Hexagonal Hf3ZrV2N6 from first principles

This crystal was derived from Hf3ZrNb2N6 (P-6m2; itself made from HfN by substitution) by replacing Nb by V.

r2SCAN: meta-GGA DFT (our DFT code), gave the structure
PBEsol: plane-wave DFT (our DFT code), relaxed for itself

Computing times, on virtual CPUs of a shared AMD EPYC server
Method | k-points | One run
r2SCAN (our DFT code) | 12×12×2 | 93 s on 1 CPU
PBEsol (our DFT code) | 12×12×2 | 47 s on 1 CPU
MS-PBEl (VASP) | 12×12×2 | not given
SCAN (GPAW) | 12×12×2 | not given
HSE06 (our DFT code) | 11×11×2 | 48 s on 6 CPUs
One run is the wall time to compute the 12-atom cell from scratch, at fixed geometry with those k-points, plus any analysis of its bands, orbitals and charges, which differs between methods.

The resistivity is only the part that phonons cause in a perfect, ordered crystal, by the Boltzmann equation with harmonic phonons and no thermal expansion. In tests, half of 74 compounds measured 1.1 to 2 times r2SCAN's value, or 1.2 to 2.1 times PBEsol's, in part from their defects. A quarter measured more, carbides often several times as much, and a few about a third less than was computed. Spin-orbit coupling is left out, and can matter with Hf: in tests with Ta, W, Re, Ir and Pt, leaving it out put the resistivity 4 to 36% low. With a mean free path under about 3 nm a real metal's resistivity begins to saturate. That is left out, and may be why PBEsol puts titanium's and vanadium's about 25% high. Vanadium's is 60% high in r2SCAN, which makes its coupling too strong. The mean over directions is the inverse of the mean conductivity, and is near a polycrystal's value.

Hexagonal, P-6m2 (No. 187), with a = 3.035 Å, c = 16.083 Å
N 2g (0, 0, 0.0851), 2g (0, 0, 0.2581), 2g (0, 0, 0.4108)
Zr 1f (2/3, 1/3, 1/2)
V 2h (1/3, 2/3, 0.3357)
Hf 2i (2/3, 1/3, 0.1711), 1c (1/3, 2/3, 0)

At 0 K, r2SCAN finds no imaginary vibration in a supercell of 600 atoms.

Property | Method and value
Formation energy (eV/atom) | r2SCAN gives −1.506, PBEsol gives −1.510
Volume per atom (Å³) | r2SCAN gives 10.69, PBEsol gives 10.48
Resistivity from phonons at 300 K (mean over directions), in μΩ cm | r2SCAN gives 111, PBEsol gives 76
Bulk modulus (GPa) | PBEsol gives 283

It has no band gap in r2SCAN, and the states at the Fermi level are mainly V d and Hf d. It has none in HSE06 either.